Relaxed structures: Co4Ni

Films of Co4Ni with (001) faces were cut to different thicknesses. Each has the bulk's composition, and bare surfaces. Indices refer to the conventional cell of the ordered crystal (Immm). On the cubic axes of the simpler crystal in which Co and Ni aren't told apart, (001) is of the type {110}. The in-plane lattice was held at the bulk's, and all atoms relaxed.

The (001) surface of Co4Ni (Immm), 6.1 Å film, spin-polarized, relaxed in PBEsol:
5
Lattice="3.4857 0 0 0 2.4429 0 0 0 17.8803" pbc="T T F"
Co 1.743 1.221 6.593
Co 0 0 7.662
Ni 1.743 1.221 8.94
Co 0 0 10.219
Co 1.743 1.221 11.287

The (001) surface of Co4Ni (Immm), 12.2 Å film, spin-polarized, relaxed in PBEsol:
10
Lattice="3.4857 0 0 0 2.4429 0 0 0 23.9889" pbc="T T F"
Co 1.743 1.221 6.597
Co 0 0 7.66
Ni 1.743 1.221 8.946
Co 0 0 10.173
Co 1.743 1.221 11.381
Co 0 0 12.608
Co 1.743 1.221 13.816
Ni 0 0 15.043
Co 1.743 1.221 16.329
Co 0 0 17.392

The (001) surface of Co4Ni (Immm), 18.3 Å film, spin-polarized, relaxed in PBEsol:
15
Lattice="3.4857 0 0 0 2.4429 0 0 0 30.0975" pbc="T T F"
Co 1.743 1.221 6.595
Co 0 0 7.658
Ni 1.743 1.221 8.946
Co 0 0 10.171
Co 1.743 1.221 11.381
Co 0 0 12.611
Co 1.743 1.221 13.809
Ni 0 0 15.049
Co 1.743 1.221 16.288
Co 0 0 17.486
Co 1.743 1.221 18.716
Co 0 0 19.926
Ni 1.743 1.221 21.152
Co 0 0 22.439
Co 1.743 1.221 23.503
